Crystal record: MgIn2GeO6 (R-3)

This crystal was modelled from MgLa2GeO6 (R3) by replacing La by In.

Structure relaxed by HSE06 in the program VASP. Also run on that structure: TPSS (VASP). Relaxed separately: r2SCAN (VASP) and the machine-learned potential SevenNet-l3i5.

Computing times, on virtual CPUs of a shared Intel Xeon server
Method | k-points | One run
HSE06 (VASP) | 3×3×3 | not given
r2SCAN (VASP) | 6×6×6 | not given
TPSS (VASP) | 6×6×6 | not given
TASK (GPAW) | 6×6×6 | 3.3 min on 4 CPUs
HSE06+BSE (VASP) | 5×5×5 | not given
SevenNet-l3i5 | n/a | 1.1 s on 1 CPU
One run is the wall time to compute the 10-atom cell from scratch, at fixed geometry with those k-points, plus any analysis of its bands, orbitals and charges, which differs between methods. Semilocal runs correct the energies, forces and stresses of HSE06 (VASP) for a coarse k-mesh, and a single run's time leaves them out. The time of a method with +BSE in its name includes its semilocal bands and screening, but not the run whose gap it borrows.

The HSE06 k-mesh is coarse, which can put its gap about 0.05 eV off.

data_MgIn2GeO6
_symmetry_space_group_name_H-M 'R-3'
_symmetry_Int_Tables_number 148
_cell_length_a 5.312
_cell_length_b 5.312
_cell_length_c 13.418
_cell_angle_alpha 90
_cell_angle_beta 90
_cell_angle_gamma 120
loop_
_atom_site_label
_atom_site_fract_x
_atom_site_fract_y
_atom_site_fract_z
O1 0.2665 0.3025 0.0849
Mg1 0 0 0.5
Ge1 0 0 0
In1 0 0 0.2217

Mg has 6 O at 2.09 Å; In has 6 O at 2.08 to 2.38 Å; Ge has 6 O at 1.90 Å.

Property | Method and value
Band gap (eV) | HSE06 gives 3.69, r2SCAN gives 2.60, TPSS gives 2.15
Formation energy (eV/atom) | HSE06 gives −1.873, r2SCAN gives −2.051, SevenNet-l3i5 gives −1.766
Volume per atom (Å³) | HSE06 gives 10.93, r2SCAN gives 10.93, SevenNet-l3i5 gives 11.46
Bulk modulus (GPa) | SevenNet-l3i5 gives 127
Harmonic-mean electron mass (m_e) | r2SCAN gives 0.263
Harmonic-mean hole mass (m_e) | r2SCAN gives 1.80
Shear modulus (GPa) | SevenNet-l3i5 gives 74
Debye temperature from elasticity (K) | SevenNet-l3i5 gives 511

In HSE06 the gap is indirect; the conduction edge is mainly In s and O s. Excitons were added by the Bethe-Salpeter equation (HSE06+BSE, in VASP), on r2SCAN bands moved rigidly to the gap of HSE06. The equation's k-mesh and limited bands can put its refractive index 5% off, or 10% near the absorption edge. HSE06's gap is often 1 to 3 eV too narrow in a wide-gap crystal, and about 1 eV in a thin film, which puts the excitons too low by as much, and an index up to 15% too high. In HSE06+BSE, the mean refractive index at 589 nm is 2.11.

At 0 K, PBEsol in the program VASP finds no imaginary vibration at the zone centre.